Relaxed structures: Ag3AsO4

In Ag3AsO4, one Ag atom in 12 was replaced by Mn, Cd or Hg. All runs used one cell of 32 atoms, in which the atoms and the lattice relaxed.

Ag3AsO4 (P-43n), relaxed in r2SCAN+rVV10:
{"group": "P-43n", "cell": {"a": 6.102}, "sites": [["Ag", "6c", 0, 0.25, 0.5], ["As", "2a", 0, 0, 0], ["O", "8e", 0.1609, 0.1609, 0.1609]]}

Mn substituting for Ag in Ag3AsO4 (P-43n), 1 in 12, spin-polarized, relaxed in r2SCAN:
{"group": "I-4", "cell": {"a": 8.502, "c": 12.779}, "sites": [["Ag", "2c", 0, 0.5, 0.25], ["Ag", "4f", 0, 0.5, 0.0277], ["Ag", "8g", 0.1143, 0.1345, 0.1282], ["Ag", "8g", 0.1259, 0.8604, 0.3762], ["As", "8g", 0.2307, 0.2606, 0.876], ["Mn", "2d", 0, 0.5, 0.75], ["O", "8g", 0.0636, 0.2524, 0.9492], ["O", "8g", 0.0728, 0.719, 0.6993], ["O", "8g", 0.1014, 0.7554, 0.2056], ["O", "8g", 0.1081, 0.2337, 0.4543]]}

Mn substituting for Ag in Ag3AsO4 (P-43n), 1 in 12, spin-polarized, relaxed in PBEsol:
{"group": "I-4", "cell": {"a": 8.383, "c": 12.848}, "sites": [["Ag", "2c", 0, 0.5, 0.25], ["Ag", "4f", 0, 0.5, 0.0336], ["Ag", "8g", 0.1066, 0.1338, 0.1268], ["Ag", "8g", 0.1256, 0.8417, 0.3752], ["As", "8g", 0.2279, 0.2665, 0.8772], ["Mn", "2d", 0, 0.5, 0.75], ["O", "8g", 0.0523, 0.2573, 0.9459], ["O", "8g", 0.0628, 0.721, 0.6975], ["O", "8g", 0.103, 0.7548, 0.2051], ["O", "8g", 0.1124, 0.2305, 0.4601]]}

Mn substituting for Ag in Ag3AsO4 (P-43n), 1 in 12, spin-polarized, relaxed in r2SCAN+rVV10:
{"group": "I-4", "cell": {"a": 8.457, "c": 12.67}, "sites": [["Ag", "2c", 0, 0.5, 0.25], ["Ag", "4f", 0, 0.5, 0.0274], ["Ag", "8g", 0.1157, 0.1347, 0.1297], ["Ag", "8g", 0.1241, 0.8614, 0.3752], ["As", "8g", 0.2311, 0.2604, 0.8768], ["Mn", "2d", 0, 0.5, 0.75], ["O", "8g", 0.0629, 0.2521, 0.9501], ["O", "8g", 0.0727, 0.7199, 0.6996], ["O", "8g", 0.1007, 0.7541, 0.2055], ["O", "8g", 0.1072, 0.2338, 0.4559]]}

Cd substituting for Ag in Ag3AsO4 (P-43n), 1 in 12, relaxed in r2SCAN:
{"group": "I-4", "cell": {"a": 8.591, "c": 12.627}, "sites": [["Ag", "2c", 0, 0.5, 0.25], ["Ag", "4f", 0, 0.5, 0.0236], ["Ag", "8g", 0.1152, 0.1313, 0.1249], ["Ag", "8g", 0.1254, 0.8609, 0.376], ["As", "8g", 0.2381, 0.2565, 0.8752], ["Cd", "2d", 0, 0.5, 0.75], ["O", "8g", 0.0708, 0.2552, 0.9475], ["O", "8g", 0.08, 0.7366, 0.7028], ["O", "8g", 0.0962, 0.7529, 0.2049], ["O", "8g", 0.1038, 0.2412, 0.4562]]}

Cd substituting for Ag in Ag3AsO4 (P-43n), 1 in 12, relaxed in PBEsol:
{"group": "I-4", "cell": {"a": 8.47, "c": 12.699}, "sites": [["Ag", "2c", 0, 0.5, 0.25], ["Ag", "4f", 0, 0.5, 0.0314], ["Ag", "8g", 0.1071, 0.1295, 0.1242], ["Ag", "8g", 0.1271, 0.8358, 0.3746], ["As", "8g", 0.2348, 0.2636, 0.8769], ["Cd", "2d", 0, 0.5, 0.75], ["O", "8g", 0.0576, 0.2621, 0.9429], ["O", "8g", 0.0696, 0.7414, 0.7004], ["O", "8g", 0.0982, 0.7524, 0.2034], ["O", "8g", 0.1104, 0.2376, 0.4637]]}

Cd substituting for Ag in Ag3AsO4 (P-43n), 1 in 12, relaxed in r2SCAN+rVV10:
{"group": "I-4", "cell": {"a": 8.543, "c": 12.535}, "sites": [["Ag", "2c", 0, 0.5, 0.25], ["Ag", "4f", 0, 0.5, 0.0238], ["Ag", "8g", 0.1153, 0.1321, 0.1249], ["Ag", "8g", 0.1242, 0.8615, 0.3755], ["As", "8g", 0.2384, 0.2568, 0.8754], ["Cd", "2d", 0, 0.5, 0.75], ["O", "8g", 0.0697, 0.2558, 0.9475], ["O", "8g", 0.0793, 0.7379, 0.7035], ["O", "8g", 0.0957, 0.7521, 0.2052], ["O", "8g", 0.1034, 0.2414, 0.4574]]}

Hg substituting for Ag in Ag3AsO4 (P-43n), 1 in 12, relaxed in r2SCAN:
{"group": "I-4", "cell": {"a": 8.731, "c": 12.278}, "sites": [["Ag", "2d", 0, 0.5, 0.75], ["Ag", "4f", 0, 0.5, 0.0024], ["Ag", "8g", 0.1217, 0.8751, 0.6242], ["Ag", "8g", 0.1221, 0.1246, 0.8753], ["As", "8g", 0.2478, 0.7496, 0.8757], ["Hg", "2c", 0, 0.5, 0.25], ["O", "8g", 0.0896, 0.25, 0.0458], ["O", "8g", 0.09, 0.7493, 0.7944], ["O", "8g", 0.0905, 0.751, 0.2958], ["O", "8g", 0.0906, 0.2519, 0.5441]]}

Hg substituting for Ag in Ag3AsO4 (P-43n), 1 in 12, relaxed in PBEsol:
{"group": "I-4", "cell": {"a": 8.671, "c": 12.164}, "sites": [["Ag", "2d", 0, 0.5, 0.75], ["Ag", "4f", 0, 0.5, 0.0008], ["Ag", "8g", 0.1188, 0.1233, 0.8761], ["Ag", "8g", 0.1207, 0.8754, 0.6243], ["As", "8g", 0.2488, 0.7507, 0.8753], ["Hg", "2c", 0, 0.5, 0.25], ["O", "8g", 0.0848, 0.252, 0.0457], ["O", "8g", 0.0872, 0.7499, 0.2934], ["O", "8g", 0.0876, 0.7492, 0.7931], ["O", "8g", 0.0897, 0.2506, 0.5426]]}

Hg substituting for Ag in Ag3AsO4 (P-43n), 1 in 12, relaxed in r2SCAN+rVV10:
{"group": "I-4", "cell": {"a": 8.676, "c": 12.203}, "sites": [["Ag", "2d", 0, 0.5, 0.75], ["Ag", "4f", 0, 0.5, 0.0005], ["Ag", "8g", 0.1217, 0.875, 0.6241], ["Ag", "8g", 0.1218, 0.125, 0.8755], ["As", "8g", 0.2481, 0.75, 0.8755], ["Hg", "2c", 0, 0.5, 0.25], ["O", "8g", 0.088, 0.2503, 0.0459], ["O", "8g", 0.0893, 0.7493, 0.7938], ["O", "8g", 0.0894, 0.7507, 0.2952], ["O", "8g", 0.0904, 0.2516, 0.5436]]}
